Relaxed structures: Na2NbF6

In Na2NbF6, one Nb atom in 4 was replaced by V, Sn or Sb. All runs used one cell of 36 atoms, in which the atoms and the lattice relaxed.

Na2NbF6 (P42/mnm), relaxed in r2SCAN:
{"group": "P4_2/mnm", "cell": {"a": 5.004, "c": 10.234}, "sites": [["F", "4f", 0.2244, 0.7756, 0.5], ["F", "8j", 0.1858, 0.8142, 0.1479], ["Na", "4e", 0, 0, 0.3334], ["Nb", "2a", 0, 0, 0]]}

Na2NbF6 (P42/mnm), relaxed in PBEsol:
{"group": "P4_2/mnm", "cell": {"a": 5.07, "c": 10.204}, "sites": [["F", "4f", 0.2251, 0.7749, 0.5], ["F", "8j", 0.1847, 0.8153, 0.1453], ["Na", "4e", 0, 0, 0.3355], ["Nb", "2a", 0, 0, 0]]}

Na2NbF6 (P42/mnm), relaxed in r2SCAN+D3(BJ)-ATM:
{"group": "P4_2/mnm", "cell": {"a": 4.982, "c": 10.195}, "sites": [["F", "4f", 0.2234, 0.7766, 0.5], ["F", "8j", 0.1863, 0.8137, 0.1485], ["Na", "4e", 0, 0, 0.3334], ["Nb", "2a", 0, 0, 0]]}

V substituting for Nb in Na2NbF6 (P42/mnm), 1 in 4, spin-polarized, relaxed in r2SCAN:
{"group": "Immm", "cell": {"a": 7.048, "b": 7.082, "c": 20.253}, "sites": [["F", "4g", 0, 0.2693, 0], ["F", "4h", 0, 0.2708, 0.5], ["F", "8l", 0, 0.3129, 0.3236], ["F", "8l", 0, 0.3145, 0.1775], ["F", "8m", 0.1838, 0, 0.4263], ["F", "8m", 0.188, 0, 0.0699], ["F", "8m", 0.2247, 0, 0.2485], ["Na", "4i", 0, 0, 0.1581], ["Na", "4i", 0, 0, 0.332], ["Na", "4j", 0, 0.5, 0.0782], ["Na", "4j", 0, 0.5, 0.4195], ["Nb", "2c", 0, 0, 0.5], ["Nb", "4j", 0, 0.5, 0.2505], ["V", "2a", 0, 0, 0]]}

V substituting for Nb in Na2NbF6 (P42/mnm), 1 in 4, spin-polarized, relaxed in PBEsol (doubtful):
{"group": "Immm", "cell": {"a": 7.106, "b": 7.131, "c": 20.385}, "sites": [["F", "4g", 0, 0.2656, 0], ["F", "4h", 0, 0.2689, 0.5], ["F", "8l", 0, 0.3144, 0.3228], ["F", "8l", 0, 0.3156, 0.178], ["F", "8m", 0.1827, 0, 0.4267], ["F", "8m", 0.1863, 0, 0.0686], ["F", "8m", 0.2276, 0, 0.2486], ["Na", "4i", 0, 0, 0.1575], ["Na", "4i", 0, 0, 0.3322], ["Na", "4j", 0, 0.5, 0.078], ["Na", "4j", 0, 0.5, 0.4195], ["Nb", "2c", 0, 0, 0.5], ["Nb", "4j", 0, 0.5, 0.2503], ["V", "2a", 0, 0, 0]]}

Sn substituting for Nb in Na2NbF6 (P42/mnm), 1 in 4, relaxed in r2SCAN:
{"group": "Immm", "cell": {"a": 7.081, "b": 7.106, "c": 20.378}, "sites": [["F", "4e", 0.2212, 0.5, 0.5], ["F", "4f", 0.2241, 0.5, 0], ["F", "8l", 0, 0.1848, 0.4261], ["F", "8l", 0, 0.1873, 0.0717], ["F", "8l", 0, 0.2253, 0.2497], ["F", "8m", 0.1857, 0.5, 0.1757], ["F", "8m", 0.1861, 0.5, 0.3243], ["Na", "4i", 0, 0, 0.1665], ["Na", "4i", 0, 0, 0.3329], ["Na", "4j", 0, 0.5, 0.0829], ["Na", "4j", 0, 0.5, 0.4179], ["Nb", "2c", 0, 0, 0.5], ["Nb", "4j", 0, 0.5, 0.2501], ["Sn", "2a", 0, 0, 0]]}

Sn substituting for Nb in Na2NbF6 (P42/mnm), 1 in 4, relaxed in PBEsol:
{"group": "Immm", "cell": {"a": 7.171, "b": 7.185, "c": 20.402}, "sites": [["F", "4e", 0.2223, 0.5, 0.5], ["F", "4f", 0.2256, 0.5, 0], ["F", "8l", 0, 0.1837, 0.4273], ["F", "8l", 0, 0.1865, 0.0723], ["F", "8l", 0, 0.2259, 0.2498], ["F", "8m", 0.1846, 0.5, 0.1773], ["F", "8m", 0.1848, 0.5, 0.3225], ["Na", "4i", 0, 0, 0.1673], ["Na", "4i", 0, 0, 0.3322], ["Na", "4j", 0, 0.5, 0.082], ["Na", "4j", 0, 0.5, 0.4181], ["Nb", "2c", 0, 0, 0.5], ["Nb", "4j", 0, 0.5, 0.2499], ["Sn", "2a", 0, 0, 0]]}

Sn substituting for Nb in Na2NbF6 (P42/mnm), 1 in 4, relaxed in r2SCAN+D3(BJ)-ATM:
{"group": "Immm", "cell": {"a": 7.051, "b": 7.074, "c": 20.302}, "sites": [["F", "4e", 0.2203, 0.5, 0.5], ["F", "4f", 0.2232, 0.5, 0], ["F", "8l", 0, 0.1853, 0.4258], ["F", "8l", 0, 0.1878, 0.072], ["F", "8l", 0, 0.2242, 0.2497], ["F", "8m", 0.1861, 0.5, 0.1754], ["F", "8m", 0.1865, 0.5, 0.3246], ["Na", "4i", 0, 0, 0.1664], ["Na", "4i", 0, 0, 0.3329], ["Na", "4j", 0, 0.5, 0.0829], ["Na", "4j", 0, 0.5, 0.4178], ["Nb", "2c", 0, 0, 0.5], ["Nb", "4j", 0, 0.5, 0.2501], ["Sn", "2a", 0, 0, 0]]}

Sb substituting for Nb in Na2NbF6 (P42/mnm), 1 in 4, relaxed in r2SCAN:
{"group": "Immm", "cell": {"a": 7.144, "b": 7.228, "c": 20.477}, "sites": [["F", "4g", 0, 0.2995, 0], ["F", "4h", 0, 0.2672, 0.5], ["F", "8l", 0, 0.3136, 0.3196], ["F", "8l", 0, 0.3171, 0.1798], ["F", "8m", 0.1803, 0, 0.427], ["F", "8m", 0.1989, 0, 0.0831], ["F", "8m", 0.225, 0, 0.2509], ["Na", "4i", 0, 0, 0.1658], ["Na", "4i", 0, 0, 0.3326], ["Na", "4j", 0, 0.5, 0.0801], ["Na", "4j", 0, 0.5, 0.4178], ["Nb", "2c", 0, 0, 0.5], ["Nb", "4j", 0, 0.5, 0.2501], ["Sb", "2a", 0, 0, 0]]}

Sb substituting for Nb in Na2NbF6 (P42/mnm), 1 in 4, relaxed in PBEsol:
{"group": "Immm", "cell": {"a": 7.208, "b": 7.3, "c": 20.596}, "sites": [["F", "4g", 0, 0.2973, 0], ["F", "4h", 0, 0.2652, 0.5], ["F", "8l", 0, 0.3143, 0.3183], ["F", "8l", 0, 0.318, 0.1803], ["F", "8m", 0.1788, 0, 0.4281], ["F", "8m", 0.1986, 0, 0.082], ["F", "8m", 0.2281, 0, 0.2509], ["Na", "4i", 0, 0, 0.1648], ["Na", "4i", 0, 0, 0.3322], ["Na", "4j", 0, 0.5, 0.0792], ["Na", "4j", 0, 0.5, 0.4181], ["Nb", "2c", 0, 0, 0.5], ["Nb", "4j", 0, 0.5, 0.2498], ["Sb", "2a", 0, 0, 0]]}

Sb substituting for Nb in Na2NbF6 (P42/mnm), 1 in 4, relaxed in r2SCAN+D3(BJ)-ATM:
{"group": "Immm", "cell": {"a": 7.114, "b": 7.191, "c": 20.391}, "sites": [["F", "4g", 0, 0.3003, 0], ["F", "4h", 0, 0.2685, 0.5], ["F", "8l", 0, 0.313, 0.32], ["F", "8l", 0, 0.3165, 0.1796], ["F", "8m", 0.1808, 0, 0.4267], ["F", "8m", 0.1992, 0, 0.0835], ["F", "8m", 0.2241, 0, 0.2508], ["Na", "4i", 0, 0, 0.166], ["Na", "4i", 0, 0, 0.3327], ["Na", "4j", 0, 0.5, 0.0805], ["Na", "4j", 0, 0.5, 0.4178], ["Nb", "2c", 0, 0, 0.5], ["Nb", "4j", 0, 0.5, 0.2502], ["Sb", "2a", 0, 0, 0]]}
